Tetragonal RuCoGa2 from first principles

This crystal was modelled from RuNiGa2 (P4/mmm; itself made from CoFe by substitution) by replacing Ni by Co.

LDA: plane-wave DFT (GPAW), gave the structure
PET-OMat-S: machine-learned potential, relaxed for itself

Computing times, on virtual CPUs of a shared server
Method | k-points | One run
LDA (GPAW) | 12×12×7 | 65 s on 2 CPUs
PET-OMat-S | n/a | under 1 s on 1 CPU
One run is the wall time to compute the 4-atom cell from scratch, at fixed geometry with those k-points, plus any analysis of its bands, orbitals and charges, which differs between methods.

The density of states is a broadened average over interpolated bands, and can be 20% or more from the value at the Fermi level itself. The properties listed below are for a state with no moment on Co. The Fermi velocity is from interpolated bands, which at times puts it 10 to 20% too low.

The crystal is tetragonal (P4/mmm). Its primitive cell in extended XYZ format, in Å:
4
Lattice="2.91 0 0 0 0 -2.91 0 5.7664 0" pbc="T T T"
Co 1.455 0 -1.455
Ga 0 4.383 0
Ga 0 1.383 0
Ru 1.455 2.883 -1.455

Property | Method and value
Formation energy (eV/atom) | LDA gives −0.340, PET-OMat-S gives −0.262
Volume per atom (Å³) | LDA gives 12.21, PET-OMat-S gives 13.00
Bulk modulus (GPa) | PET-OMat-S gives 178
Density of states at E_F (states/eV per atom) | LDA gives 0.50
Mean Fermi velocity (10⁵ m/s) | LDA gives 4.1

It has no band gap in LDA, and the states at the Fermi level are mainly Ru d and Co d.

At 0 K, PET-OMat-S finds no imaginary vibration in a supercell of 16 atoms.